Triclinic Ag4Hg2Ge2Te3SSe4 from first principles

Ag4Hg2Ge2Te3SSe4 was modelled from Ag2HgGeS2Se2 (C2) by replacing 75% of the S by Te in an ordered pattern.

Method
We optimised the atoms and lattice with plane-wave PBEsol in VASP. We then ran r2SCAN (VASP) on the result. For comparison we relaxed it with the machine-learned potential PET-OMat-S+D3(BJ).

Computing times, on virtual CPUs of a shared Intel Xeon server
Method | k-points | One run
PBEsol (VASP) | 4×4×3 | 3.9 min on 4 CPUs
r2SCAN (VASP) | 4×4×3 | 3.9 min on 8 CPUs
CAM-B3LYP (VASP) | 2×2×2 | 6.1 min on 12 CPUs
HSE06 (VASP) | 2×2×2 | 5.7 min on 12 CPUs
PET-OMat-S+D3(BJ) | n/a | under 1 s on 1 CPU
One run is the wall time to compute the 16-atom cell from scratch, at fixed geometry with those k-points, plus any analysis of its bands, orbitals and charges, which differs between methods.

Spin-orbit coupling is left out of the properties listed below, though the crystal holds Hg and Te. The formation energy's elemental references include the S8 molecule.

Properties
Property | Method and value
Band gap (eV) | r2SCAN gives 0.10
Formation energy (eV/atom) | PBEsol gives −0.123, PET-OMat-S+D3(BJ) gives −0.110
Volume per atom (Å³) | PBEsol gives 27.23, PET-OMat-S+D3(BJ) gives 27.50

Stability
At 0 K, PET-OMat-S+D3(BJ) finds a vibration that is very soft or unstable. Its PBEsol energy of mixing from Ag2HgGeS2Se2 and Ag2HgGeTe2Se2 in the C2 structure is +9 meV/atom.

Structure
The crystal is triclinic (P1). Its primitive cell in extended XYZ format, in Å:
16
Lattice="6.7078 -2.9648 -0.0343 4.0528 3.0218 5.3074 -2.7531 -6.0949 5.4132" pbc="T T T"
S 4.502 -4.385 7.464
Te 0.708 -1.517 2.246
Te 0.601 -4.421 8.525
Te 3.349 -4.417 3.146
Ge 2.751 -3.013 8.009
Ge 5.409 -2.879 2.621
Se 6.05 -1.605 4.564
Se -0.697 -4.792 4.682
Se 4.865 -1.623 0.651
Se 2.021 -1.602 6.211
Ag 2.831 -0.211 1.232
Ag 6.502 -3.221 6.58
Ag 5.096 -5.958 9.302
Ag 1.254 -3.176 4.343
Hg 4.048 -5.953 5.363
Hg 4.005 0.036 5.281